Relaxed structures: LaZnGa3

One point defect at a time was put into LaZnGa3: Ga-on-Zn antisite; La-on-Zn antisite; Zn interstitial. The perfect cell has 25 atoms. Its lattice was held, and the atoms relaxed.

A neutral Ga-on-Zn antisite in LaZnGa3 (I4mm), 25-atom cell, relaxed in r2SCAN:
{"group": "I4", "cell": {"a": 9.726, "c": 10.479}, "sites": [["Ga", "2a", 0, 0, 0.2218], ["Ga", "2a", 0, 0, 0.9843], ["Ga", "4b", 0, 0.5, 0.3472], ["Ga", "8c", 0.1, 0.6998, 0.4866], ["Ga", "8c", 0.1001, 0.2002, 0.848], ["Ga", "8c", 0.102, 0.2039, 0.3496], ["La", "2a", 0, 0, 0.5986], ["La", "8c", 0.0991, 0.6998, 0.0997], ["Zn", "8c", 0.0988, 0.7012, 0.7197]]}

A neutral Ga-on-Zn antisite in LaZnGa3 (I4mm), 25-atom cell, relaxed in PBEsol:
{"group": "I4", "cell": {"a": 9.644, "c": 10.379}, "sites": [["Ga", "2a", 0, 0, 0.2212], ["Ga", "2a", 0, 0, 0.9843], ["Ga", "4b", 0, 0.5, 0.3471], ["Ga", "8c", 0.1, 0.6997, 0.4874], ["Ga", "8c", 0.1003, 0.2004, 0.8476], ["Ga", "8c", 0.1019, 0.2038, 0.3497], ["La", "2a", 0, 0, 0.5985], ["La", "8c", 0.0991, 0.7001, 0.0994], ["Zn", "8c", 0.0988, 0.7011, 0.7197]]}

A neutral Ga-on-Zn antisite in LaZnGa3 (I4mm), 25-atom cell, relaxed in r2SCAN+SOC:
{"group": "I4", "cell": {"a": 9.737, "c": 10.453}, "sites": [["Ga", "2a", 0, 0, 0.2221], ["Ga", "2a", 0, 0, 0.9842], ["Ga", "4b", 0, 0.5, 0.3472], ["Ga", "8c", 0.1001, 0.6998, 0.4864], ["Ga", "8c", 0.1001, 0.2002, 0.848], ["Ga", "8c", 0.102, 0.204, 0.3496], ["La", "2a", 0, 0, 0.5986], ["La", "8c", 0.0991, 0.6997, 0.0997], ["Zn", "8c", 0.0987, 0.7012, 0.7199]]}

A neutral La-on-Zn antisite in LaZnGa3 (I4mm), 25-atom cell, relaxed in r2SCAN:
{"group": "I4", "cell": {"a": 9.726, "c": 10.479}, "sites": [["Ga", "2a", 0, 0, 0.0109], ["Ga", "4b", 0, 0.5, 0.3424], ["Ga", "8c", 0.0936, 0.7066, 0.4706], ["Ga", "8c", 0.1048, 0.1838, 0.8522], ["Ga", "8c", 0.1314, 0.2547, 0.3451], ["La", "2a", 0, 0, 0.307], ["La", "2a", 0, 0, 0.6086], ["La", "8c", 0.093, 0.7012, 0.1048], ["Zn", "8c", 0.0711, 0.71, 0.703]]}

A neutral La-on-Zn antisite in LaZnGa3 (I4mm), 25-atom cell, relaxed in PBEsol:
{"group": "I4", "cell": {"a": 9.644, "c": 10.379}, "sites": [["Ga", "2a", 0, 0, 0.0166], ["Ga", "4b", 0, 0.5, 0.342], ["Ga", "8c", 0.0953, 0.707, 0.4703], ["Ga", "8c", 0.1029, 0.1827, 0.8531], ["Ga", "8c", 0.1305, 0.2549, 0.3443], ["La", "2a", 0, 0, 0.3089], ["La", "2a", 0, 0, 0.6061], ["La", "8c", 0.0932, 0.7014, 0.1049], ["Zn", "8c", 0.0707, 0.7109, 0.7018]]}

A neutral La-on-Zn antisite in LaZnGa3 (I4mm), 25-atom cell, relaxed in r2SCAN+SOC:
{"group": "I4", "cell": {"a": 9.737, "c": 10.453}, "sites": [["Ga", "2a", 0, 0, 0.0107], ["Ga", "4b", 0, 0.5, 0.3426], ["Ga", "8c", 0.0936, 0.707, 0.4705], ["Ga", "8c", 0.1053, 0.184, 0.8523], ["Ga", "8c", 0.131, 0.2546, 0.3444], ["La", "2a", 0, 0, 0.3077], ["La", "2a", 0, 0, 0.6093], ["La", "8c", 0.093, 0.7012, 0.1047], ["Zn", "8c", 0.0705, 0.71, 0.7032]]}

A neutral Zn interstitial in LaZnGa3 (I4mm), 25-atom cell, relaxed in r2SCAN:
26
Lattice="6.5245 2.1748 5.2393 -2.1748 6.5245 5.2393 2.1748 -6.5245 5.2393" pbc="T T T"
Ga 0.044 2.165 2.62
Ga 2.175 0 2.651
Zn 0.036 0.06 3.977
La 2.172 -2.19 5.277
La 6.036 2.135 5.291
La 2.177 2.19 5.277
Ga 4.366 -4.294 6.431
Ga -0.017 4.294 6.431
Ga 4.323 -0.084 6.455
Ga 0.026 0.084 6.455
Ga 4.35 4.35 6.531
Ga 2.175 0 7.845
Ga 4.348 -2.158 7.943
Ga 6.549 0.028 7.855
Ga 0.002 2.158 7.943
Ga 2.131 4.359 7.859
Ga 4.329 2.123 7.951
Zn 2.176 -2.228 9.22
Zn 6.525 -2.175 9.205
Zn 2.174 2.228 9.22
Zn 2.139 6.464 9.216
Zn 2.175 0 10.407
La 4.838 0.039 10.531
La 4.35 4.35 10.488
Ga 4.325 2.147 13.094
Ga 6.545 0.051 13.19

A neutral Zn interstitial in LaZnGa3 (I4mm), 25-atom cell, relaxed in PBEsol:
26
Lattice="6.4694 2.1565 5.1897 -2.1565 6.4694 5.1897 2.1565 -6.4694 5.1897" pbc="T T T"
Ga 2.156 0 2.626
Ga 0.041 2.141 2.593
Zn 0.036 0.053 3.939
La 2.151 -2.168 5.228
La 5.991 2.119 5.245
La 2.162 2.168 5.228
Ga 4.332 -4.237 6.366
Ga 4.288 -0.083 6.38
Ga 0.025 0.083 6.38
Ga -0.019 4.237 6.366
Ga 4.313 4.313 6.461
Ga 2.156 0 7.766
Ga 6.49 0.022 7.785
Ga 2.115 4.329 7.783
Ga 4.315 -2.13 7.877
Ga -0.002 2.13 7.877
Ga 4.295 2.102 7.875
Zn 2.155 -2.219 9.131
Zn 6.469 -2.156 9.132
Zn 2.158 2.219 9.131
Zn 2.121 6.416 9.129
Zn 2.156 0 10.313
La 4.791 0.037 10.435
La 4.313 4.313 10.387
Ga 4.293 2.134 12.974
Ga 6.487 0.054 13.064

A neutral Zn interstitial in LaZnGa3 (I4mm), 25-atom cell, relaxed in r2SCAN+SOC:
26
Lattice="6.5319 2.1773 5.2265 -2.1773 6.5319 5.2265 2.1773 -6.5319 5.2265" pbc="T T T"
Ga 2.177 0 2.646
Ga 0.042 2.168 2.614
Zn 0.035 0.06 3.966
La 2.176 -2.193 5.261
La 6.043 2.137 5.276
La 2.179 2.193 5.261
Ga 4.371 -4.297 6.419
Ga 4.327 -0.081 6.439
Ga 0.027 0.081 6.439
Ga -0.017 4.297 6.419
Ga 4.355 4.355 6.511
Ga 2.177 0 7.829
Ga 6.556 0.029 7.835
Ga 2.135 4.364 7.84
Ga 4.351 -2.157 7.924
Ga 4.334 2.128 7.931
Ga 0.004 2.157 7.924
Zn 2.176 -2.23 9.198
Zn 6.532 -2.177 9.18
Zn 2.178 2.23 9.198
Zn 2.142 6.472 9.193
Zn 2.177 0 10.388
La 4.843 0.041 10.502
La 4.355 4.355 10.464
Ga 4.33 2.148 13.062
Ga 6.553 0.049 13.157
